Computed properties of MgAu2SiO4 (P-3m1)

MgAu2SiO4 was derived from MgCu2SiO4 (P-3m1; itself made from CuAlO2 by substitution) by replacing Cu by Au.

Method
Quantum ESPRESSO relaxed the cell in PBE, with GBRV 1.5 ultrasoft PBE pseudopotentials, cutoffs of 50 Ry for the orbitals and 400 Ry for the density, and Gaussian smearing of 0.1 eV.

Computing times, on virtual CPUs of a shared server
Method | k-points | One run
PBE (Quantum ESPRESSO) | 13×13×3 | 2.7 min on 4 CPUs
r2SCAN (VASP) | 13×13×3 | not given
One run is the wall time to compute the 8-atom cell from scratch, at fixed geometry with those k-points, plus any analysis of its bands, orbitals and charges, which differs between methods.

The cell's proportions changed by 37% as it relaxed. The density of states is a broadened average over interpolated bands, and can be 20% or more from the value at the Fermi level itself.

Structure
data_MgAu2SiO4
_symmetry_space_group_name_H-M 'P-3m1'
_symmetry_Int_Tables_number 164
_cell_length_a 2.865
_cell_length_b 2.865
_cell_length_c 15.538
_cell_angle_alpha 90
_cell_angle_beta 90
_cell_angle_gamma 120
loop_
_atom_site_label
_atom_site_fract_x
_atom_site_fract_y
_atom_site_fract_z
O1 0.3333 0.6667 0.4277
O2 0.3333 0.6667 0.056
Mg1 0 0 0.5
Si1 0 0 0
Au1 0.3333 0.6667 0.2942

Properties
Property | PBE
Formation energy (eV/atom) | −1.215
Volume per atom (Å³) | 13.81
Density of states at E_F (states/eV per atom) | 0.68

It has no band gap in PBE, and the states at the Fermi level are mainly O p and Au d. The machine-learned potential SevenNet-0 has no result, as it relaxes the crystal to another structure.